Relaxed structures: Ta2MoWS8

In Ta2MoWS8, every Ta atom was replaced by V or Nb. Each began in the structure of Ta2MoWS8, and the atoms and the lattice relaxed within its symmetry.

V2MoWS8 (Pmm2), relaxed in r2SCAN+D3(BJ):
{"group": "Pmm2", "cell": {"a": 3.166, "b": 12.058, "c": 5.5}, "sites": [["Mo", "1d", 0.5, 0.5, 0.163], ["S", "2g", 0, 0.125, 0.6624], ["S", "2g", 0, 0.3748, 0.3379], ["S", "2h", 0.5, 0.1248, 0.175], ["S", "2h", 0.5, 0.3764, 0.8246], ["V", "1a", 0, 0, 0.3286], ["V", "1b", 0, 0.5, 0.6682], ["W", "1c", 0.5, 0, 0.8406]]}

V2MoWS8 (Pmm2), relaxed in rVV10:
{"group": "Pmm2", "cell": {"a": 3.213, "b": 12.165, "c": 5.579}, "sites": [["Mo", "1d", 0.5, 0.5, 0.1638], ["S", "2g", 0, 0.1261, 0.6625], ["S", "2g", 0, 0.3738, 0.3378], ["S", "2h", 0.5, 0.1253, 0.1746], ["S", "2h", 0.5, 0.3758, 0.825], ["V", "1a", 0, 0, 0.3299], ["V", "1b", 0, 0.5, 0.6672], ["W", "1c", 0.5, 0, 0.8392]]}

Nb2MoWS8 (Pmm2), relaxed in r2SCAN+D3(BJ):
{"group": "Pmm2", "cell": {"a": 3.258, "b": 12.186, "c": 5.655}, "sites": [["Mo", "1d", 0.5, 0.5, 0.1648], ["Nb", "1a", 0, 0, 0.326], ["Nb", "1b", 0, 0.5, 0.6725], ["S", "2g", 0, 0.125, 0.671], ["S", "2g", 0, 0.375, 0.3294], ["S", "2h", 0.5, 0.1285, 0.1602], ["S", "2h", 0.5, 0.3722, 0.8391], ["W", "1c", 0.5, 0, 0.8371]]}

Nb2MoWS8 (Pmm2), relaxed in rVV10:
{"group": "Pmm2", "cell": {"a": 3.3, "b": 12.279, "c": 5.727}, "sites": [["Mo", "1d", 0.5, 0.5, 0.1653], ["Nb", "1a", 0, 0, 0.3268], ["Nb", "1b", 0, 0.5, 0.6716], ["S", "2g", 0, 0.1263, 0.6707], ["S", "2g", 0, 0.3738, 0.3297], ["S", "2h", 0.5, 0.1293, 0.1605], ["S", "2h", 0.5, 0.3713, 0.8389], ["W", "1c", 0.5, 0, 0.8366]]}

V2MoWS8 (Pmm2), held on the lattice of Ta2MoWS8, relaxed in r2SCAN+D3(BJ):
{"group": "Pmm2", "cell": {"a": 3.254, "b": 12.221, "c": 5.646}, "sites": [["Mo", "1d", 0.5, 0.5, 0.1644], ["S", "2g", 0, 0.1216, 0.6628], ["S", "2g", 0, 0.3785, 0.3382], ["S", "2h", 0.5, 0.1207, 0.1726], ["S", "2h", 0.5, 0.38, 0.8263], ["V", "1a", 0, 0, 0.3287], ["V", "1b", 0, 0.5, 0.6693], ["W", "1c", 0.5, 0, 0.8377]]}

V2MoWS8 (Pmm2), held on the lattice of Ta2MoWS8, relaxed in rVV10:
{"group": "Pmm2", "cell": {"a": 3.296, "b": 12.303, "c": 5.72}, "sites": [["Mo", "1d", 0.5, 0.5, 0.1649], ["S", "2g", 0, 0.1229, 0.6626], ["S", "2g", 0, 0.3772, 0.3384], ["S", "2h", 0.5, 0.1218, 0.1722], ["S", "2h", 0.5, 0.3789, 0.8267], ["V", "1a", 0, 0, 0.3291], ["V", "1b", 0, 0.5, 0.669], ["W", "1c", 0.5, 0, 0.8371]]}
